Relaxed structures: Ge3Si3N8

In Ge3Si3N8, one Ge atom in 6 was replaced by Al, Ga or Bi. All runs used one cell of 28 atoms, in which the atoms and the lattice relaxed.

Al substituting for Ge in Ge3Si3N8 (P-6), 1 in 6, spin-polarized, relaxed in PBEsol (VASP):
28
Lattice="0 0 -5.9819 -3.91 -6.8097 0 -7.8341 0.0082 0" pbc="T T T"
Al -6.345 -5.654 -5.008
Ge -9.517 -5.234 -5.008
N -7.83 -4.532 -5.008
N -4.93 -4.446 -5.008
Ge -7.617 -2.717 -5.008
N -1.515 -2.066 -5.008
N -5.309 -0.263 -5.008
N -6.326 -6.698 -3.51
N -10.44 -4.761 -3.51
Si -4.166 -3.987 -3.525
N -3.915 -2.26 -3.501
N -6.729 -2.152 -3.515
Si -2.304 -1.595 -3.505
Si -5.278 -1.187 -3.514
Ge -6.339 -5.693 -2.017
Ge -9.525 -5.247 -2.017
N -7.816 -4.55 -2.017
N -4.948 -4.452 -2.017
Ge -7.595 -2.717 -2.017
N -1.501 -2.106 -2.017
N -5.31 -0.266 -2.017
N -6.326 -6.698 -0.524
N -10.44 -4.761 -0.524
Si -4.166 -3.987 -0.509
N -3.915 -2.26 -0.533
N -6.729 -2.152 -0.519
Si -2.304 -1.595 -0.529
Si -5.278 -1.187 -0.52

Ga substituting for Ge in Ge3Si3N8 (P-6), 1 in 6, spin-polarized, relaxed in PBEsol (VASP):
28
Lattice="0 0 -5.9927 -3.9217 -6.8335 0 -7.8403 -0.0017 0" pbc="T T T"
Ga -6.354 -5.687 -5.017
Ge -9.545 -5.264 -5.017
N -7.869 -4.536 -5.017
N -4.922 -4.429 -5.017
Ge -7.628 -2.725 -5.017
N -1.523 -2.071 -5.017
N -5.319 -0.27 -5.017
N -6.326 -6.744 -3.487
N -10.457 -4.789 -3.511
Si -4.17 -3.993 -3.525
N -3.922 -2.267 -3.503
N -6.738 -2.165 -3.521
Si -2.307 -1.615 -3.506
Si -5.289 -1.195 -3.519
Ge -6.341 -5.711 -2.021
Ge -9.534 -5.274 -2.021
N -7.822 -4.578 -2.021
N -4.96 -4.46 -2.021
Ge -7.601 -2.742 -2.021
N -1.507 -2.137 -2.021
N -5.324 -0.273 -2.021
N -6.326 -6.744 -0.554
N -10.457 -4.789 -0.53
Si -4.17 -3.993 -0.516
N -3.922 -2.267 -0.538
N -6.738 -2.165 -0.52
Si -2.307 -1.615 -0.535
Si -5.289 -1.195 -0.522

Bi substituting for Ge in Ge3Si3N8 (P-6), 1 in 6, spin-polarized, relaxed in PBEsol (VASP):
28
Lattice="0 0 -6.0795 -3.8882 -6.9087 0 -7.8601 0.0486 0" pbc="T T T"
Bi -6.492 -5.796 -5.09
Ge -9.675 -5.252 -5.09
N -8.093 -4.366 -5.09
N -4.887 -4.333 -5.09
Ge -7.664 -2.612 -5.09
N -1.554 -2.053 -5.09
N -5.274 -0.197 -5.09
Si -4.165 -3.968 -3.556
N -6.752 -2.118 -3.569
Si -5.291 -1.158 -3.559
N -10.541 -4.844 -3.532
N -3.917 -2.239 -3.535
Si -2.262 -1.717 -3.51
N -2.14 -0.017 -3.367
Ge -6.273 -5.747 -2.05
Ge -9.535 -5.286 -2.05
N -7.775 -4.664 -2.05
N -4.999 -4.388 -2.05
Ge -7.55 -2.815 -2.05
N -1.49 -2.37 -2.05
N -5.303 -0.225 -2.05
N -2.14 -0.017 -0.733
N -10.541 -4.844 -0.567
N -3.917 -2.239 -0.564
Si -2.262 -1.717 -0.59
Si -4.165 -3.968 -0.544
N -6.752 -2.118 -0.531
Si -5.291 -1.158 -0.541
